Relaxed structures: Co2GeSi

A uniaxial stress strained Co2GeSi along [010]. Positive strain is tensile. The atoms and the rest of the lattice relaxed, so that the only stress is the imposed one.

Co2GeSi (P21), -1% uniaxial strain along [010], relaxed in PBE (VASP):
{"group": "P2_1", "cell": {"a": 4.542, "b": 4.485, "c": 4.559, "beta": 90.6}, "sites": [["Co", "2a", 0.1357, 0.1416, 0.8836], ["Co", "2a", 0.3542, 0.8605, 0.3965], ["Ge", "2a", 0.3394, 0.6564, 0.9062], ["Si", "2a", 0.1566, 0.3416, 0.4135]]}

Co2GeSi (P21), -0.5% uniaxial strain along [010], relaxed in PBE (VASP):
{"group": "P2_1", "cell": {"a": 4.535, "b": 4.508, "c": 4.551, "beta": 90.62}, "sites": [["Co", "2a", 0.1358, 0.1413, 0.8837], ["Co", "2a", 0.3544, 0.8608, 0.3966], ["Ge", "2a", 0.3396, 0.6567, 0.9063], ["Si", "2a", 0.1564, 0.3412, 0.4134]]}

Co2GeSi (P21), +0.5% uniaxial strain along [010], relaxed in PBE (VASP):
{"group": "P2_1", "cell": {"a": 4.522, "b": 4.553, "c": 4.537, "beta": 90.64}, "sites": [["Co", "2a", 0.1359, 0.1408, 0.8838], ["Co", "2a", 0.3549, 0.8616, 0.3967], ["Ge", "2a", 0.3401, 0.6573, 0.9065], ["Si", "2a", 0.1559, 0.3403, 0.4131]]}

Co2GeSi (P21), +1% uniaxial strain along [010], relaxed in PBE (VASP):
{"group": "P2_1", "cell": {"a": 4.515, "b": 4.576, "c": 4.53, "beta": 90.65}, "sites": [["Co", "2a", 0.1358, 0.1405, 0.8838], ["Co", "2a", 0.3553, 0.8621, 0.3967], ["Ge", "2a", 0.3404, 0.6576, 0.9066], ["Si", "2a", 0.1556, 0.3398, 0.413]]}

Co2GeSi (P21), +1% uniaxial strain along [010], other dimensions held, relaxed in PBE (VASP):
{"group": "P2_1", "cell": {"a": 4.528, "b": 4.576, "c": 4.544, "beta": 90.63}, "sites": [["Co", "2a", 0.1352, 0.14, 0.883], ["Co", "2a", 0.3556, 0.8624, 0.3963], ["Ge", "2a", 0.3402, 0.6576, 0.9067], ["Si", "2a", 0.1558, 0.3399, 0.4134]]}
